Relaxed structures: In3Al2PAs4

In In3Al2PAs4, one Al atom in 6 (site 2 of 2) was replaced by Zn, Ga or Cd. All runs used one cell of 30 atoms, in which the atoms and the lattice relaxed.

In3Al2PAs4 (Cm), relaxed in PBEsol (VASP):
{"group": "Cm", "cell": {"a": 7.204, "b": 4.16, "c": 17.158, "beta": 98.05}, "sites": [["Al", "2a", 0.0521, 0.5, 0.6562], ["Al", "2a", 0.4486, 0.5, 0.8455], ["As", "2a", 0.1005, 0.5, 0.8014], ["As", "2a", 0.2042, 0, 0.6124], ["As", "2a", 0.2999, 0.5, 0.4001], ["As", "2a", 0.4965, 0.5, 0.9895], ["In", "2a", 0.1523, 0, 0.4572], ["In", "2a", 0.2486, 0.5, 0.2456], ["In", "2a", 0.3489, 0, 0.0464], ["P", "2a", 0.3986, 0, 0.1957]]}

Zn substituting for Al (site 2 of 2) in In3Al2PAs4 (Cm), 1 in 6, relaxed in PBEsol (VASP):
30
Lattice="-6.2345 -3.5995 -0.0017 6.2381 -3.6056 0.0009 2.0817 1.2019 16.9298" pbc="T T T"
As -2.079 -3.602 0.196
As 2.079 -3.605 0.196
As -0.003 -0.002 0.242
Al -2.074 -3.6 2.677
Al 2.083 -3.602 2.678
Zn 0.004 0.002 2.701
As 0.004 -4.806 3.334
As -2.074 -1.197 3.334
As 2.078 -1.199 3.335
Al 0.005 -4.793 5.783
Al -2.082 -1.202 5.782
Al 2.09 -1.205 5.784
As -4.159 -2.401 6.538
As 0.003 -2.395 6.54
As 4.166 -2.405 6.541
In -4.157 -2.4 9.163
In 0.002 -2.398 9.165
In 4.162 -2.405 9.166
As -2.078 -3.602 10.143
As 2.08 -3.604 10.144
As 0 0 10.15
In -2.076 -3.598 12.77
In 2.084 -3.604 12.77
In 0.005 0.003 12.776
P 0.002 -4.801 13.613
P -2.076 -1.198 13.614
P 2.082 -1.204 13.614
In 0.028 -4.813 16.16
In -2.096 -1.21 16.161
In 2.084 -1.175 16.161

Ga substituting for Al (site 2 of 2) in In3Al2PAs4 (Cm), 1 in 6, relaxed in PBEsol (VASP):
30
Lattice="-6.2385 -3.6018 -0.0002 6.2393 -3.6032 0.0001 2.0799 1.2008 16.988" pbc="T T T"
As -2.079 -3.602 0.179
As 2.08 -3.603 0.179
As 0 0 0.177
Al -2.079 -3.602 2.623
Al 2.081 -3.602 2.623
Ga 0.001 0 2.622
As 0.001 -4.804 3.376
As -2.078 -1.199 3.376
As 2.079 -1.2 3.376
Al 0.001 -4.805 5.841
Al -2.077 -1.199 5.841
Al 2.079 -1.2 5.841
As -4.158 -2.401 6.582
As 0.001 -2.402 6.583
As 4.16 -2.402 6.583
In -4.159 -2.401 9.22
In -0.001 -2.402 9.221
In 4.158 -2.403 9.221
As -2.081 -3.603 10.192
As 2.079 -3.604 10.192
As -0.001 -0.001 10.191
In -2.079 -3.602 12.816
In 2.081 -3.602 12.816
In 0 0 12.815
P 0.001 -4.804 13.663
P -2.08 -1.201 13.663
P 2.08 -1.2 13.663
In 0 -4.803 16.201
In -2.078 -1.2 16.201
In 2.08 -1.202 16.201

Cd substituting for Al (site 2 of 2) in In3Al2PAs4 (Cm), 1 in 6, relaxed in PBEsol (VASP):
30
Lattice="-6.2673 -3.6184 -0.0024 6.2705 -3.6239 0.0012 2.094 1.209 16.9879" pbc="T T T"
As -0.005 -0.003 0.103
As -2.089 -3.62 0.185
As 2.091 -3.623 0.186
Al -2.086 -3.619 2.673
Al 2.093 -3.621 2.675
Cd 0.002 0.001 2.726
As 0.003 -4.707 3.394
As -2.195 -1.267 3.394
As 2.196 -1.268 3.395
Al 0.005 -4.801 5.837
Al -2.104 -1.215 5.837
Al 2.116 -1.219 5.839
As -4.189 -2.419 6.579
As 0.005 -2.395 6.587
As 4.199 -2.422 6.589
In -4.183 -2.415 9.205
In 0.003 -2.404 9.216
In 4.19 -2.419 9.217
As -2.09 -3.619 10.17
As 2.091 -3.625 10.171
As 0.003 0.002 10.194
In -2.09 -3.614 12.8
In 2.096 -3.627 12.801
In 0.01 0.006 12.82
P -0.003 -4.819 13.633
P -2.08 -1.201 13.636
P 2.096 -1.218 13.634
In 0.006 -4.822 16.184
In -2.085 -1.204 16.187
In 2.097 -1.207 16.185
